Relaxed structures: MnGa4

A uniaxial stress strained MnGa4 along [111]. Positive strain is tensile. The atoms and the rest of the lattice relaxed, so that the only stress is the imposed one.

MnGa4 (Im-3m), spin-polarized, relaxed in rSCAN (GPAW):
{"group": "Im-3m", "cell": {"a": 5.563}, "sites": [["Ga", "8c", 0.25, 0.25, 0.25], ["Mn", "2a", 0, 0, 0]]}

MnGa4 (Im-3m), -3% uniaxial strain along [111], spin-polarized, relaxed in PBE (GPAW):
{"group": "R-3m", "cell": {"a": 7.993, "c": 4.717}, "sites": [["Ga", "3b", 0, 0, 0.5], ["Ga", "9d", 0, 0.5, 0.5], ["Mn", "3a", 0, 0, 0]]}

MnGa4 (Im-3m), -1.5% uniaxial strain along [111], spin-polarized, relaxed in PBE (GPAW):
{"group": "R-3m", "cell": {"a": 7.968, "c": 4.79}, "sites": [["Ga", "3b", 0, 0, 0.5], ["Ga", "9d", 0, 0.5, 0.5], ["Mn", "3a", 0, 0, 0]]}

MnGa4 (Im-3m), +1.5% uniaxial strain along [111], spin-polarized, relaxed in PBE (GPAW):
{"group": "R-3m", "cell": {"a": 7.916, "c": 4.936}, "sites": [["Ga", "3b", 0, 0, 0.5], ["Ga", "9d", 0, 0.5, 0.5], ["Mn", "3a", 0, 0, 0]]}

MnGa4 (Im-3m), +3% uniaxial strain along [111], spin-polarized, relaxed in PBE (GPAW):
{"group": "R-3m", "cell": {"a": 7.892, "c": 5.009}, "sites": [["Ga", "3b", 0, 0, 0.5], ["Ga", "9d", 0, 0.5, 0.5], ["Mn", "3a", 0, 0, 0]]}

MnGa4 (Im-3m), +3% uniaxial strain along [111], spin-polarized, relaxed in rSCAN (GPAW):
{"group": "R-3m", "cell": {"a": 7.824, "c": 4.962}, "sites": [["Ga", "3b", 0, 0, 0.5], ["Ga", "9d", 0, 0.5, 0.5], ["Mn", "3a", 0, 0, 0]]}

MnGa4 (Im-3m), +3% uniaxial strain along [111], other dimensions held, spin-polarized, relaxed in PBE (GPAW):
{"group": "R-3m", "cell": {"a": 7.942, "c": 5.009}, "sites": [["Ga", "3b", 0, 0, 0.5], ["Ga", "9d", 0, 0.5, 0.5], ["Mn", "3a", 0, 0, 0]]}
